Relaxed structures: LiNbO3

Films of LiNbO3 with (0001) faces were cut to different thicknesses. Each has the bulk's composition, and bare surfaces. The in-plane lattice was held at the bulk's, and all atoms relaxed.

The (0001) surface of LiNbO3 (R-3), 4.6 Å film, relaxed in LDA (Quantum ESPRESSO):
10
Lattice="5.1481 0 0 -2.574 4.4584 0 0 0 16.9678" pbc="T T F"
Li 0 2.972 6.946
O 3.46 0.127 7.419
O 0.954 1.399 7.419
O 3.308 2.933 7.419
Nb 0 0 8.251
Nb 2.574 1.486 8.717
O 1.62 0.088 9.549
O 4.262 1.359 9.549
O 1.84 3.011 9.549
Li 0 2.972 10.022

The (0001) surface of LiNbO3 (R-3), 9.2 Å film, relaxed in LDA (Quantum ESPRESSO):
20
Lattice="5.1481 0 0 -2.574 4.4584 0 0 0 21.5853" pbc="T T F"
Li 0 2.972 7.002
O 3.444 0.139 7.411
O 0.973 1.406 7.411
O 3.305 2.913 7.411
Nb 0 0 8.185
Nb 2.574 1.486 8.75
O 1.567 0.116 9.569
O 4.264 1.299 9.569
O 1.891 3.043 9.569
Li 0 2.972 10.473
Li 0 0 11.113
O 0.884 1.673 12.017
O -1.567 2.856 12.017
O 0.683 4.387 12.017
Nb 2.574 1.486 12.835
Nb 0 2.972 13.401
O 1.843 0.059 14.174
O 4.176 1.566 14.174
O 1.704 2.833 14.174
Li 0 0 14.583

The (0001) surface of LiNbO3 (R-3), 13.9 Å film, relaxed in LDA (Quantum ESPRESSO):
30
Lattice="5.1481 0 0 -2.574 4.4584 0 0 0 26.2027" pbc="T T F"
Li 0 2.972 6.999
O 3.446 0.138 7.409
O 0.971 1.405 7.409
O 3.306 2.915 7.409
Nb 0 0 8.188
Nb 2.574 1.486 8.743
O 1.567 0.119 9.569
O 4.261 1.298 9.569
O 1.893 3.042 9.569
Li 0 2.972 10.483
Li 0 0 11.126
O 0.871 1.682 12.009
O -1.553 2.863 12.009
O 0.682 4.372 12.009
Nb 2.574 1.486 12.782
Nb 0 2.972 13.42
O 1.892 0.087 14.193
O 4.127 1.595 14.193
O 1.703 2.776 14.193
Li 0 0 15.077
Li 2.574 1.486 15.72
O 0.681 1.417 16.634
O -1.687 3.161 16.634
O 1.007 4.339 16.634
Nb 0 2.972 17.459
Nb 0 0 18.015
O -0.731 1.544 18.793
O 1.603 3.053 18.793
O -0.872 4.32 18.793
Li 2.574 1.486 19.204

The (0001) surface of LiNbO3 (R-3), 18.5 Å film, relaxed in LDA (Quantum ESPRESSO):
40
Lattice="5.1481 0 0 -2.574 4.4584 0 0 0 30.8201" pbc="T T F"
Li 0 2.972 6.996
O 3.446 0.138 7.406
O 0.971 1.405 7.406
O 3.306 2.915 7.406
Nb 0 0 8.184
Nb 2.574 1.486 8.741
O 1.567 0.119 9.565
O 4.262 1.298 9.565
O 1.893 3.042 9.565
Li 0 2.972 10.477
Li 0 0 11.123
O 0.873 1.682 12.006
O -1.554 2.862 12.006
O 0.681 4.373 12.006
Nb 2.574 1.486 12.784
Nb 0 2.972 13.413
O 1.895 0.085 14.193
O 4.127 1.599 14.193
O 1.7 2.775 14.193
Li 0 0 15.087
Li 2.574 1.486 15.733
O 0.679 1.401 16.627
O -1.7 3.17 16.627
O 1.021 4.346 16.627
Nb 0 2.972 17.407
Nb 0 0 18.036
O -0.681 1.571 18.814
O 1.554 3.083 18.814
O -0.873 4.263 18.814
Li 2.574 1.486 19.697
Li 0 2.972 20.343
O 3.461 0.188 21.255
O 1.007 1.367 21.255
O 3.255 2.903 21.255
Nb 0 0 22.079
Nb 2.574 1.486 22.636
O 1.603 0.081 23.414
O 4.277 1.348 23.414
O 1.842 3.03 23.414
Li 0 2.972 23.824
